Orthorhombic La2AsN from first principles

La2AsN was derived from LaN (Fm-3m) by replacing 50% of the N by As in an ordered pattern, then rearranging the As and N atoms into a pattern of space group Imma.

Method
VASP relaxed the cell in r2SCAN, with PBE PAW potentials (N, As, La), a 520 eV cutoff, Gaussian smearing of 0.02 eV. A copy was also relaxed with PBEsol (GPAW) and the machine-learned potential MACE-MPA-0+D3(BJ).

Computing times, on virtual CPUs of a shared Intel Xeon server
Method | k-points | One run
r2SCAN (VASP) | 5×5×5 | not given
PBEsol (GPAW) | 5×5×5 | 18 min on 8 CPUs
HSEsol (VASP) | 3×3×3 | not given
MACE-MPA-0+D3(BJ) | n/a | under 1 s on 1 CPU
One run is the wall time to compute the 16-atom cell from scratch, at fixed geometry with those k-points, plus any analysis of its bands, orbitals and charges, which differs between methods.

A machine-learned potential finds that this structure, once disturbed, distorts and gains at least 106 meV per atom.

Structure
{"space_group": "Imma (No. 74)", "abc_angstrom": [8.148, 11.546, 8.212], "angles": [90, 90, 90], "sites": [["As", "4c", 0.25, 0.25, 0.25], ["As", "4b", 0, 0, 0.5], ["N", "4d", 0.25, 0.25, 0.75], ["N", "4a", 0, 0, 0], ["La", "4e", 0, 0.75, 0.0195], ["La", "8g", 0.25, 0.0118, 0.75], ["La", "4e", 0, 0.25, 0.5268]]}

Properties
Method | Formation energy (eV/atom) | Volume per atom (Å³)
r2SCAN | −1.444 | 24.14
PBEsol | −1.189 | 23.30
MACE-MPA-0+D3(BJ) | −1.287 | 23.21

It has no band gap in r2SCAN.

Stability
At 0 K, MACE-MPA-0+D3(BJ) finds it unstable, with imaginary vibration at the zone centre (down to 180i cm⁻¹). In r2SCAN another ordering, of space group R-3m, lies 118 meV/atom lower.